Relaxed structures: SrLa

The crystal structure of SrLa was changed from Cmmm to CsCl type, P-6m2 or CuPt type. The composition was held, and the atoms and the lattice relaxed within each structure's symmetry.

SrLa (Cmmm), unstable to distortion according to a learned potential, relaxed in PBEsol (Quantum ESPRESSO):
{"group": "Cmmm", "cell": {"a": 4.153, "b": 6.183, "c": 6.46}, "sites": [["La", "2c", 0, 0.5, 0.5], ["Sr", "2a", 0, 0, 0]]}

SrLa (Pm-3m), unstable to distortion according to a learned potential, relaxed in PBEsol (Quantum ESPRESSO):
{"group": "Pm-3m", "cell": {"a": 4.378}, "sites": [["La", "1b", 0.5, 0.5, 0.5], ["Sr", "1a", 0, 0, 0]]}
